Relaxed structures: SrSc2HfO6

In SrSc2HfO6, every Hf atom was replaced by Ti or Zr. Each began in the structure of SrSc2HfO6, and the atoms and the lattice relaxed within its symmetry.

SrSc2HfO6 (P-3m1), relaxed in r2SCAN (VASP):
{"group": "P-3m1", "cell": {"a": 3.596, "c": 12.12}, "sites": [["Hf", "1b", 0, 0, 0.5], ["O", "2c", 0, 0, 0.3074], ["O", "2d", "1/3", "2/3", 0.1129], ["O", "2d", "1/3", "2/3", 0.4456], ["Sc", "2d", "1/3", "2/3", 0.2692], ["Sr", "1a", 0, 0, 0]]}

SrSc2HfO6 (P-3m1), relaxed in PBEsol (VASP):
{"group": "P-3m1", "cell": {"a": 3.581, "c": 12.041}, "sites": [["Hf", "1b", 0, 0, 0.5], ["O", "2c", 0, 0, 0.3069], ["O", "2d", "1/3", "2/3", 0.1121], ["O", "2d", "1/3", "2/3", 0.4454], ["Sc", "2d", "1/3", "2/3", 0.2689], ["Sr", "1a", 0, 0, 0]]}

SrSc2HfO6 (P-3m1), relaxed in LDA (Quantum ESPRESSO):
{"group": "P-3m1", "cell": {"a": 3.545, "c": 11.936}, "sites": [["Hf", "1b", 0, 0, 0.5], ["O", "2c", 0, 0, 0.3055], ["O", "2d", "1/3", "2/3", 0.111], ["O", "2d", "1/3", "2/3", 0.4442], ["Sc", "2d", "1/3", "2/3", 0.2678], ["Sr", "1a", 0, 0, 0]]}

SrSc2HfO6 (P-3m1), relaxed in vdW-DF-cx (SIESTA):
{"group": "P-3m1", "cell": {"a": 3.597, "c": 12.076}, "sites": [["Hf", "1b", 0, 0, 0.5], ["O", "2c", 0, 0, 0.3056], ["O", "2d", "1/3", "2/3", 0.1114], ["O", "2d", "1/3", "2/3", 0.4444], ["Sc", "2d", "1/3", "2/3", 0.2678], ["Sr", "1a", 0, 0, 0]]}

SrSc2TiO6 (P-3m1), unstable to distortion according to a learned potential, relaxed in r2SCAN (VASP):
{"group": "P-3m1", "cell": {"a": 3.569, "c": 11.851}, "sites": [["O", "2c", 0, 0, 0.3156], ["O", "2d", "1/3", "2/3", 0.1165], ["O", "2d", "1/3", "2/3", 0.4554], ["Sc", "2d", "1/3", "2/3", 0.2768], ["Sr", "1a", 0, 0, 0], ["Ti", "1b", 0, 0, 0.5]]}

SrSc2TiO6 (P-3m1), unstable to distortion according to a learned potential, relaxed in PBEsol (VASP):
{"group": "P-3m1", "cell": {"a": 3.554, "c": 11.752}, "sites": [["O", "2c", 0, 0, 0.3155], ["O", "2d", "1/3", "2/3", 0.1159], ["O", "2d", "1/3", "2/3", 0.4561], ["Sc", "2d", "1/3", "2/3", 0.277], ["Sr", "1a", 0, 0, 0], ["Ti", "1b", 0, 0, 0.5]]}

SrSc2TiO6 (P-3m1), unstable to distortion according to a learned potential, relaxed in LDA (Quantum ESPRESSO):
{"group": "P-3m1", "cell": {"a": 3.512, "c": 11.639}, "sites": [["O", "2c", 0, 0, 0.3152], ["O", "2d", "1/3", "2/3", 0.1153], ["O", "2d", "1/3", "2/3", 0.4556], ["Sc", "2d", "1/3", "2/3", 0.2766], ["Sr", "1a", 0, 0, 0], ["Ti", "1b", 0, 0, 0.5]]}

SrSc2ZrO6 (P-3m1), relaxed in r2SCAN (VASP) (doubtful: two programs disagree under PBEsol):
{"group": "P-3m1", "cell": {"a": 3.607, "c": 12.179}, "sites": [["O", "2c", 0, 0, 0.3041], ["O", "2d", "1/3", "2/3", 0.1117], ["O", "2d", "1/3", "2/3", 0.4436], ["Sc", "2d", "1/3", "2/3", 0.267], ["Sr", "1a", 0, 0, 0], ["Zr", "1b", 0, 0, 0.5]]}

SrSc2ZrO6 (P-3m1), relaxed in PBEsol (VASP) (doubtful: two programs disagree under PBEsol):
{"group": "P-3m1", "cell": {"a": 3.588, "c": 12.096}, "sites": [["O", "2c", 0, 0, 0.3041], ["O", "2d", "1/3", "2/3", 0.1112], ["O", "2d", "1/3", "2/3", 0.4436], ["Sc", "2d", "1/3", "2/3", 0.2671], ["Sr", "1a", 0, 0, 0], ["Zr", "1b", 0, 0, 0.5]]}

SrSc2ZrO6 (P-3m1), relaxed in LDA (Quantum ESPRESSO):
{"group": "P-3m1", "cell": {"a": 3.55, "c": 11.972}, "sites": [["O", "2c", 0, 0, 0.3036], ["O", "2d", "1/3", "2/3", 0.1104], ["O", "2d", "1/3", "2/3", 0.443], ["Sc", "2d", "1/3", "2/3", 0.2666], ["Sr", "1a", 0, 0, 0], ["Zr", "1b", 0, 0, 0.5]]}

SrSc2ZrO6 (P-3m1), relaxed in vdW-DF-cx (SIESTA):
{"group": "P-3m1", "cell": {"a": 3.6, "c": 12.122}, "sites": [["O", "2c", 0, 0, 0.3036], ["O", "2d", "1/3", "2/3", 0.1108], ["O", "2d", "1/3", "2/3", 0.4431], ["Sc", "2d", "1/3", "2/3", 0.2665], ["Sr", "1a", 0, 0, 0], ["Zr", "1b", 0, 0, 0.5]]}

SrSc2TiO6 (P-3m1), held on the lattice of SrSc2HfO6, relaxed in r2SCAN (VASP):
{"group": "P-3m1", "cell": {"a": 3.596, "c": 12.12}, "sites": [["O", "2c", 0, 0, 0.3162], ["O", "2d", "1/3", "2/3", 0.1186], ["O", "2d", "1/3", "2/3", 0.4543], ["Sc", "2d", "1/3", "2/3", 0.277], ["Sr", "1a", 0, 0, 0], ["Ti", "1b", 0, 0, 0.5]]}

SrSc2TiO6 (P-3m1), held on the lattice of SrSc2HfO6, relaxed in LDA (Quantum ESPRESSO):
{"group": "P-3m1", "cell": {"a": 3.545, "c": 11.936}, "sites": [["O", "2c", 0, 0, 0.3163], ["O", "2d", "1/3", "2/3", 0.1179], ["O", "2d", "1/3", "2/3", 0.4545], ["Sc", "2d", "1/3", "2/3", 0.2771], ["Sr", "1a", 0, 0, 0], ["Ti", "1b", 0, 0, 0.5]]}
